Relaxed structures: MnRhAsO

One point defect at a time was put into MnRhAsO: Mn vacancy; Rh vacancy; N interstitial. The perfect cell has 32 atoms. Its lattice was held, and the atoms relaxed.

A neutral Mn vacancy in MnRhAsO (P4/nmm), 32-atom cell, spin-polarized, relaxed in r2SCAN:
{"group": "I4mm", "cell": {"a": 7.912, "c": 17.842}, "sites": [["As", "2a", 0, 0, 0.0787], ["As", "2a", 0, 0, 0.5755], ["As", "4b", 0, 0.5, 0.0778], ["As", "8c", 0.2495, 0.2495, 0.9225], ["Mn", "2a", 0, 0, 0.7226], ["Mn", "4b", 0, 0.5, 0.2372], ["Mn", "8c", 0.2417, 0.2417, 0.2673], ["O", "8d", 0, 0.257, 0.7489], ["O", "8d", 0, 0.268, 0.253], ["Rh", "8d", 0, 0.2494, 0.0002], ["Rh", "8d", 0, 0.2509, 0.4997]]}

A neutral Mn vacancy in MnRhAsO (P4/nmm), 32-atom cell, spin-polarized, relaxed in PBEsol:
{"group": "I4mm", "cell": {"a": 7.83, "c": 17.402}, "sites": [["As", "2a", 0, 0, 0.0809], ["As", "2a", 0, 0, 0.5785], ["As", "4b", 0, 0.5, 0.0807], ["As", "8c", 0.25, 0.25, 0.4196], ["Mn", "2a", 0, 0, 0.7241], ["Mn", "4b", 0, 0.5, 0.2357], ["Mn", "8c", 0.242, 0.242, 0.2675], ["O", "8d", 0, 0.2558, 0.7494], ["O", "8d", 0, 0.2663, 0.2529], ["Rh", "8d", 0, 0.2497, 0.9997], ["Rh", "8d", 0, 0.2509, 0.5]]}

A neutral Rh vacancy in MnRhAsO (P4/nmm), 32-atom cell, spin-polarized, relaxed in r2SCAN:
{"group": "Imm2", "cell": {"a": 7.912, "b": 7.912, "c": 17.842}, "sites": [["As", "4c", 0.2397, 0.5, 0.4315], ["As", "4c", 0.2477, 0.5, 0.9213], ["As", "4d", 0, 0.2523, 0.0787], ["As", "4d", 0, 0.2604, 0.5685], ["Mn", "4c", 0.2453, 0, 0.7838], ["Mn", "4c", 0.2468, 0.5, 0.7684], ["Mn", "4d", 0, 0.2454, 0.7162], ["Mn", "4d", 0, 0.2533, 0.2316], ["O", "2a", 0, 0, 0.25], ["O", "2a", 0, 0, 0.75], ["O", "2b", 0, 0.5, 0.2517], ["O", "2b", 0, 0.5, 0.7483], ["O", "8e", 0.2451, 0.2452, 0.25], ["Rh", "2a", 0, 0, 0.0005], ["Rh", "2a", 0, 0, 0.4995], ["Rh", "2b", 0, 0.5, 0], ["Rh", "8e", 0.2474, 0.2526, 0]]}

A neutral Rh vacancy in MnRhAsO (P4/nmm), 32-atom cell, spin-polarized, relaxed in PBEsol:
{"group": "Imm2", "cell": {"a": 7.83, "b": 7.83, "c": 17.402}, "sites": [["As", "4c", 0.2381, 0, 0.4266], ["As", "4c", 0.2499, 0.5, 0.4193], ["As", "4d", 0, 0.2381, 0.5733], ["As", "4d", 0, 0.2502, 0.0807], ["Mn", "4c", 0.2477, 0.5, 0.7793], ["Mn", "4c", 0.2481, 0, 0.7703], ["Mn", "4d", 0, 0.2482, 0.2298], ["Mn", "4d", 0, 0.2522, 0.7206], ["O", "2a", 0, 0, 0.2522], ["O", "2a", 0, 0, 0.7478], ["O", "2b", 0, 0.5, 0.25], ["O", "2b", 0, 0.5, 0.75], ["O", "8e", 0.2487, 0.2512, 0.2501], ["Rh", "2a", 0, 0, 0], ["Rh", "2b", 0, 0.5, 0.5018], ["Rh", "2b", 0, 0.5, 0.9981], ["Rh", "8e", 0.2486, 0.2486, 0]]}

A neutral N interstitial in MnRhAsO (P4/nmm), 32-atom cell, spin-polarized, relaxed in r2SCAN:
{"group": "I4mm", "cell": {"a": 7.912, "c": 17.842}, "sites": [["As", "2a", 0, 0, 0.0796], ["As", "2a", 0, 0, 0.5737], ["As", "4b", 0, 0.5, 0.0759], ["As", "8c", 0.2481, 0.2481, 0.9225], ["Mn", "2a", 0, 0, 0.272], ["Mn", "2a", 0, 0, 0.7183], ["Mn", "4b", 0, 0.5, 0.2246], ["Mn", "8c", 0.2484, 0.2484, 0.7721], ["N", "2a", 0, 0, 0.3609], ["O", "8d", 0, 0.2446, 0.2516], ["O", "8d", 0, 0.2526, 0.7496], ["Rh", "8d", 0, 0.2481, 0.0007], ["Rh", "8d", 0, 0.2515, 0.4988]]}

A neutral N interstitial in MnRhAsO (P4/nmm), 32-atom cell, spin-polarized, relaxed in PBEsol:
{"group": "I4mm", "cell": {"a": 7.83, "c": 17.402}, "sites": [["As", "2a", 0, 0, 0.0811], ["As", "2a", 0, 0, 0.5814], ["As", "4b", 0, 0.5, 0.0786], ["As", "8c", 0.2496, 0.2496, 0.4203], ["Mn", "2a", 0, 0, 0.2716], ["Mn", "2a", 0, 0, 0.7334], ["Mn", "4b", 0, 0.5, 0.2236], ["Mn", "8c", 0.2486, 0.2486, 0.2705], ["N", "2a", 0, 0, 0.3593], ["O", "8d", 0, 0.2443, 0.749], ["O", "8d", 0, 0.2459, 0.2484], ["Rh", "8d", 0, 0.2487, 0.9998], ["Rh", "8d", 0, 0.2497, 0.5009]]}
